Relaxed structures from a DFT study of Er on Ga's site in Ga2O3 (C2/m); octahedral Ga site, neutral

They can include metastable forms, forms that only their symmetry keeps from distorting, and reference structures, such as a clean host or a free molecule. Many lattices were held, and may come from another functional.

A supercell with the defect (1 Er, 35 Ga and 54 O atoms), relaxed in r2SCAN:
90
Lattice="0 9.1397 0 7.5287 4.5699 -5.651 -10.8849 0 -5.6579" pbc="T T T"
O -3.673 6.112 -9.921
O -3.655 9.139 -9.914
O -3.673 12.166 -9.921
Ga -2.719 4.569 -9.659
Ga -2.649 7.619 -9.639
Ga -2.649 10.659 -9.639
O -5.923 4.57 -9.092
O -5.936 7.615 -9.099
O 0.249 9.14 -9.1
O -5.935 10.666 -9.099
O 0.146 6.292 -8.988
O 0.149 11.989 -8.988
O -2.157 4.569 -7.895
O -2.214 7.628 -7.857
O -2.214 10.65 -7.858
Ga -5.443 4.57 -7.319
Ga 0.713 6.141 -7.259
Ga -5.441 7.595 -7.335
Ga 0.707 9.14 -7.327
Ga -5.442 10.686 -7.334
Ga 0.714 12.14 -7.259
O 1.691 4.571 -7.131
O -4.433 3.059 -7.036
O -4.433 6.083 -7.036
O 1.727 7.642 -6.985
O -4.489 9.14 -6.993
O 1.727 10.639 -6.985
Ga -8.706 1.535 -6.722
Ga -2.521 3.05 -6.72
Ga -8.705 4.569 -6.7
Ga 3.608 4.569 -6.695
Ga -2.521 6.089 -6.72
Ga -8.705 7.602 -6.722
Ga 3.623 7.631 -6.678
Ga -2.552 9.139 -6.695
Ga 3.623 10.647 -6.678
O -6.802 1.638 -6.065
O -6.801 7.501 -6.065
O -0.637 3.051 -5.994
O -6.781 4.569 -6.011
O 5.497 4.569 -5.991
O -0.636 6.087 -5.993
O 5.494 7.622 -5.987
O -0.632 9.139 -6.022
O 5.494 10.656 -5.987
O -8.973 9.14 -5.368
O -8.861 3.061 -5.309
O -2.701 4.569 -5.314
O -8.861 6.078 -5.309
O 3.422 6.08 -5.291
O -2.663 7.597 -5.319
O 3.447 9.14 -5.281
O -2.664 10.68 -5.318
O 3.422 12.199 -5.291
Ga -6.939 3.087 -4.622
Ga -0.828 4.57 -4.6
Ga -6.938 6.053 -4.623
Ga 5.31 6.094 -4.598
Ga -0.797 7.62 -4.614
Ga 5.331 9.14 -4.587
Ga -0.797 10.66 -4.614
Ga 5.31 12.186 -4.599
Er -6.911 9.14 -4.5
O -5.007 3.027 -4.261
O 1.089 4.569 -4.319
O -5.006 6.109 -4.261
O 1.101 7.619 -4.268
O 1.101 10.658 -4.268
O -4.812 9.137 -4.214
Ga 2.084 3.052 -3.987
Ga -4.031 4.568 -3.986
Ga 2.084 6.085 -3.987
Ga 2.107 9.139 -3.981
Ga -3.915 1.56 -3.948
Ga -3.914 7.575 -3.949
O -1.191 3.043 -3.45
O -1.192 6.097 -3.45
O -1.189 9.14 -3.454
O -3.514 1.541 -2.163
O 2.53 3.062 -2.214
O -3.541 4.569 -2.208
O 2.53 6.074 -2.215
O -3.514 7.597 -2.163
O 2.572 9.138 -2.204
Ga -0.726 3.049 -1.671
Ga -0.726 6.091 -1.671
Ga -0.715 9.14 -1.671
O 0.272 1.53 -1.403
O 0.269 4.57 -1.388
O 0.272 7.609 -1.403

A supercell with the defect (1 Er, 63 Ga and 96 O atoms), relaxed in r2SCAN:
160
Lattice="0 -12.1863 0 10.8849 0 5.6579 -2.7817 -6.0931 11.3065" pbc="T T T"
O -0.316 -10.64 1.385
O -0.292 -7.613 1.386
O -0.292 -4.573 1.386
O -0.316 -1.546 1.385
Ga 0.632 -12.186 1.653
Ga 0.71 -9.134 1.671
Ga 0.709 -6.093 1.668
Ga 0.711 -3.052 1.671
O 3.589 -7.58 2.21
O 3.589 -4.606 2.21
O 3.507 -10.452 2.323
O 3.507 -1.735 2.323
O 1.188 -12.186 3.421
O 1.177 -6.092 3.447
O 1.149 -9.134 3.454
O 1.149 -3.052 3.454
Ga 4.052 -7.606 3.985
Ga 4.052 -4.58 3.985
Ga 4.055 -10.609 4.059
Ga 4.055 -1.577 4.059
O 5.029 -12.186 4.184
O 5.07 -9.106 4.327
O 5.056 -6.093 4.287
O 5.07 -3.08 4.327
Ga 0.819 -13.707 4.598
Ga 6.957 -12.186 4.612
Ga 0.819 -10.664 4.598
Ga 6.971 -9.12 4.631
Ga 0.817 -7.614 4.607
Ga 6.964 -6.093 4.616
Ga 0.817 -4.571 4.607
Ga 6.971 -3.066 4.631
O 2.701 -13.71 5.327
O 8.849 -12.186 5.311
O 2.701 -10.663 5.327
O 8.849 -9.129 5.315
O 2.711 -7.619 5.292
O 8.848 -6.093 5.309
O 2.711 -4.567 5.292
O 8.849 -3.057 5.315
O 0.647 -12.186 6.004
O 6.776 -10.672 6.017
O 0.649 -9.14 6.012
O 6.794 -7.61 6.023
O 0.655 -6.093 6.008
O 6.794 -4.576 6.023
O 0.649 -3.046 6.012
O 6.776 -1.514 6.017
Ga 2.526 -12.187 6.722
Ga 8.666 -10.658 6.707
Ga 2.531 -9.14 6.71
Ga 8.686 -7.613 6.714
Ga 2.546 -6.093 6.691
Ga 8.686 -4.573 6.714
Ga 2.531 -3.047 6.71
Ga 8.666 -1.528 6.707
O -1.69 -13.706 7.02
O 4.451 -12.186 7.007
O -1.69 -10.667 7.02
O 4.446 -9.143 7.044
O -1.676 -7.612 7.029
O 4.451 -6.093 7.034
O -1.676 -4.575 7.029
O 4.446 -3.043 7.044
Ga -0.693 -15.227 7.312
Ga 5.445 -13.708 7.331
Ga -0.692 -12.187 7.317
Ga 5.445 -10.665 7.331
Ga -0.693 -9.146 7.312
Ga 5.447 -7.618 7.319
Ga -0.672 -6.093 7.324
Ga 5.447 -4.569 7.319
O 2.175 -13.71 7.876
O 8.324 -12.186 7.866
O 2.175 -10.663 7.876
O 8.309 -9.136 7.869
O 2.185 -7.614 7.855
O 8.324 -6.093 7.87
O 2.185 -4.573 7.855
O 8.309 -3.05 7.869
O -0.246 -15.217 9.088
O 5.93 -13.703 9.1
O -0.227 -12.187 9.095
O 5.929 -10.669 9.1
O -0.245 -9.155 9.088
O 5.914 -7.611 9.095
O -0.205 -6.093 9.101
O 5.914 -4.575 9.095
Ga 2.663 -13.709 9.647
Ga 8.788 -12.186 9.643
Ga 2.663 -10.663 9.647
Ga 8.808 -9.143 9.637
Ga 2.658 -7.635 9.628
Ga 8.799 -6.093 9.642
Ga 2.658 -4.551 9.628
Ga 8.808 -3.043 9.637
O 3.668 -15.225 9.928
O 9.796 -13.701 9.928
O 3.661 -12.186 9.92
O 9.796 -10.67 9.928
O 3.668 -9.147 9.928
O 9.792 -7.615 9.937
O 9.791 -4.571 9.938
O 3.626 -6.093 9.955
Ga -0.6 -16.742 10.243
Ga -0.599 -7.631 10.243
Ga 5.581 -15.23 10.253
Ga -0.592 -13.705 10.256
Ga 5.568 -12.186 10.267
Ga -0.592 -10.668 10.256
Ga 5.581 -9.143 10.253
Ga 5.559 -6.093 10.258
O 1.303 -16.643 10.902
O 7.473 -15.223 10.945
O 7.473 -9.15 10.945
O 1.303 -7.73 10.902
O 7.463 -6.093 10.947
O 1.322 -13.69 10.951
O 7.457 -12.186 10.952
O 1.322 -10.683 10.951
O 5.437 -7.639 11.641
O -0.871 -6.093 11.599
O 5.437 -4.548 11.641
O -0.753 -15.212 11.656
O 5.402 -13.708 11.66
O -0.747 -12.186 11.654
O 5.402 -10.665 11.661
O -0.753 -9.16 11.656
Ga 1.162 -15.173 12.347
Ga 1.161 -12.187 12.342
Ga 1.161 -9.201 12.347
Ga 7.312 -7.616 12.34
Ga 7.312 -4.571 12.34
Ga 7.288 -13.709 12.35
Ga 7.288 -10.665 12.35
Er 1.185 -6.093 12.476
O 3.091 -15.244 12.704
O 3.08 -12.186 12.68
O 3.091 -9.129 12.704
O 3.289 -6.094 12.74
Ga 4.181 -16.715 13.01
Ga 4.074 -13.706 12.982
Ga 4.074 -10.667 12.982
Ga 4.182 -7.659 13.01
O 6.918 -15.236 13.505
O 6.924 -12.187 13.51
O 6.919 -9.137 13.505
O 6.917 -6.094 13.505
O 4.572 -16.734 14.798
O 4.55 -13.703 14.759
O 4.55 -10.669 14.759
O 4.573 -7.638 14.798
Ga 7.382 -15.227 15.286
Ga 7.385 -12.186 15.29
Ga 7.383 -9.146 15.287
Ga 7.389 -6.093 15.288
O 8.377 -16.748 15.559
O 8.381 -13.707 15.578
O 8.381 -10.666 15.578
O 8.378 -7.624 15.559

A supercell with the defect (1 Er, 35 Ga and 54 O atoms), relaxed in HSE06:
90
Lattice="0 9.1259 0 7.529 4.563 -5.6313 -10.8985 0 -5.6559" pbc="T T T"
O -3.683 6.103 -9.909
O -3.666 9.125 -9.902
O -3.683 12.149 -9.91
Ga -2.738 4.563 -9.645
Ga -2.669 7.608 -9.627
Ga -2.67 10.643 -9.627
O -5.915 4.563 -9.074
O -5.927 7.603 -9.083
O 0.263 9.126 -9.074
O -5.926 10.649 -9.083
O 0.163 6.276 -8.969
O 0.165 11.976 -8.968
O -2.186 4.563 -7.885
O -2.241 7.617 -7.849
O -2.241 10.635 -7.849
Ga -5.446 4.563 -7.303
Ga -5.443 7.582 -7.323
Ga 0.712 9.127 -7.304
Ga -5.443 10.67 -7.322
Ga 0.715 6.13 -7.242
Ga 0.716 12.124 -7.241
O 1.684 4.564 -7.097
O -4.444 3.054 -7.023
O -4.444 6.073 -7.023
O 1.721 7.628 -6.965
O -4.501 9.126 -6.979
O 1.721 10.625 -6.965
Ga -8.722 1.535 -6.723
Ga -2.529 3.046 -6.712
Ga -8.719 4.563 -6.696
Ga 3.605 4.563 -6.681
Ga -2.53 6.08 -6.711
Ga -8.722 7.59 -6.723
Ga 3.619 7.619 -6.666
Ga -2.558 9.126 -6.688
Ga 3.619 10.632 -6.666
O -6.814 1.638 -6.071
O -6.814 7.488 -6.071
O -0.644 3.046 -5.992
O -6.792 4.563 -6.012
O 5.494 4.563 -5.983
O -0.643 6.079 -5.991
O 5.49 7.611 -5.981
O -0.638 9.126 -6.019
O 5.49 10.641 -5.981
O -8.985 9.126 -5.361
O -8.872 3.057 -5.298
O -2.704 4.563 -5.298
O -8.872 6.069 -5.298
O 3.424 6.071 -5.267
O -2.667 7.587 -5.301
O 3.446 9.126 -5.259
O -2.668 10.663 -5.3
O 3.424 12.181 -5.267
Ga -6.947 3.083 -4.614
Ga -0.83 4.563 -4.591
Ga -6.947 6.043 -4.614
Ga 5.311 6.085 -4.582
Ga -0.8 7.608 -4.602
Ga 5.332 9.126 -4.573
Ga -0.8 10.644 -4.603
Ga 5.311 12.168 -4.582
Er -6.924 9.126 -4.519
O -5.009 3.024 -4.264
O 1.088 4.562 -4.31
O -5.009 6.1 -4.264
O 1.1 7.607 -4.263
O 1.101 10.644 -4.262
O -4.826 9.125 -4.21
Ga 2.076 3.048 -3.982
Ga -4.042 4.562 -3.987
Ga 2.076 6.076 -3.982
Ga 2.096 9.125 -3.977
Ga -3.933 1.556 -3.95
Ga -3.932 7.568 -3.95
O -1.174 3.04 -3.441
O -1.175 6.086 -3.441
O -1.171 9.126 -3.445
O -3.538 1.539 -2.169
O 2.511 3.06 -2.213
O -3.565 4.562 -2.213
O 2.511 6.066 -2.213
O -3.538 7.586 -2.169
O 2.551 9.125 -2.204
Ga -0.72 3.045 -1.666
Ga -0.72 6.081 -1.666
Ga -0.709 9.126 -1.666
O 0.268 1.529 -1.396
O 0.266 4.563 -1.379
O 0.268 7.598 -1.396

A supercell with the defect (1 Er, 35 Ga and 54 O atoms), relaxed in PBEsol:
90
Lattice="0 9.148 0 7.5225 4.574 -5.6366 -10.8866 0 -5.6577" pbc="T T T"
O -3.679 6.118 -9.909
O -3.66 9.147 -9.904
O -3.679 12.177 -9.91
Ga -2.729 4.574 -9.648
Ga -2.658 7.626 -9.628
Ga -2.658 10.669 -9.629
O -5.935 4.575 -9.084
O -5.949 7.622 -9.09
O 0.236 9.149 -9.086
O -5.947 10.676 -9.09
O 0.129 6.297 -8.975
O 0.133 12.001 -8.974
O -2.155 4.573 -7.888
O -2.213 10.66 -7.85
O -2.213 7.635 -7.85
Ga -5.442 4.575 -7.314
Ga 0.71 6.147 -7.251
Ga -5.443 7.603 -7.329
Ga 0.707 9.149 -7.316
Ga -5.443 10.695 -7.328
Ga 0.711 12.151 -7.25
O 1.685 4.575 -7.13
O -4.438 3.061 -7.03
O -4.438 6.09 -7.03
O 1.722 7.648 -6.976
O -4.493 9.149 -6.991
O 1.722 10.649 -6.975
Ga -8.707 1.537 -6.724
Ga -2.525 3.053 -6.718
Ga -8.706 4.573 -6.702
Ga 3.602 4.573 -6.688
Ga -2.525 6.094 -6.718
Ga -8.707 7.61 -6.723
Ga 3.619 7.637 -6.672
Ga -2.556 9.148 -6.693
Ga 3.62 10.657 -6.672
O -6.803 1.633 -6.06
O -6.802 7.515 -6.059
O -0.64 3.054 -5.986
O -6.782 4.574 -6.008
O 5.492 4.574 -5.978
O -0.639 6.092 -5.985
O 5.49 7.629 -5.975
O -0.635 9.148 -6.014
O 5.49 10.666 -5.975
O -8.973 9.149 -5.368
O -8.862 3.063 -5.31
O -2.705 4.574 -5.311
O -8.862 6.086 -5.31
O 3.417 6.086 -5.284
O -2.667 7.605 -5.315
O 3.442 9.148 -5.272
O -2.668 10.69 -5.315
O 3.417 12.211 -5.284
Ga -6.94 3.089 -4.617
Ga -0.832 4.574 -4.591
Ga -6.939 6.061 -4.617
Ga 5.305 6.1 -4.585
Ga -0.8 7.627 -4.605
Ga 5.327 9.149 -4.573
Ga -0.8 10.67 -4.605
Ga 5.305 12.198 -4.585
Er -6.919 9.149 -4.496
O -5.007 3.029 -4.257
O 1.087 4.573 -4.317
O -5.007 6.115 -4.257
O 1.099 7.626 -4.26
O 1.099 10.668 -4.26
O -4.819 9.146 -4.217
Ga 2.078 3.055 -3.981
Ga -4.035 4.572 -3.984
Ga 2.078 6.091 -3.981
Ga 2.101 9.147 -3.974
Ga -3.921 1.559 -3.948
Ga -3.92 7.585 -3.948
O -1.197 9.149 -3.45
O -1.201 3.047 -3.446
O -1.202 6.103 -3.447
O -3.506 1.541 -2.166
O 2.536 3.065 -2.212
O -3.533 4.572 -2.211
O 2.536 6.081 -2.212
O -3.506 7.604 -2.166
O 2.578 9.147 -2.201
Ga -0.723 3.052 -1.671
Ga -0.723 6.097 -1.672
Ga -0.712 9.149 -1.671
O 0.271 1.533 -1.403
O 0.27 4.575 -1.39
O 0.271 7.617 -1.403
